Relaxed structures: GaN

Hydrostatic pressure was applied to GaN. The atoms and the lattice relaxed at each pressure.

GaN (P63mc), at 4 GPa, relaxed in PW91 (GPAW):
{"group": "P6_3mc", "cell": {"a": 3.229, "c": 5.253}, "sites": [["Ga", "2b", "1/3", "2/3", 0.999], ["N", "2b", "1/3", "2/3", 0.376]]}

GaN (P63mc), at 8 GPa, relaxed in PW91 (GPAW):
{"group": "P6_3mc", "cell": {"a": 3.209, "c": 5.22}, "sites": [["Ga", "2b", "1/3", "2/3", 0.999], ["N", "2b", "1/3", "2/3", 0.376]]}

GaN (P63mc), at 16 GPa, relaxed in PBEsol (VASP):
{"group": "P6_3mc", "cell": {"a": 3.105, "c": 5.062}, "sites": [["Ga", "2b", "1/3", "2/3", 0.9994], ["N", "2b", "1/3", "2/3", 0.3756]]}

GaN (P63mc), at 16 GPa, relaxed in PW91 (GPAW):
{"group": "P6_3mc", "cell": {"a": 3.174, "c": 5.161}, "sites": [["Ga", "2b", "1/3", "2/3", 0.999], ["N", "2b", "1/3", "2/3", 0.376]]}

GaN (P63mc), at 16 GPa, relaxed in LDA (CP2K):
{"group": "P6_3mc", "cell": {"a": 3.094, "c": 5.052}, "sites": [["Ga", "2b", "1/3", "2/3", 0.9996], ["N", "2b", "1/3", "2/3", 0.3754]]}
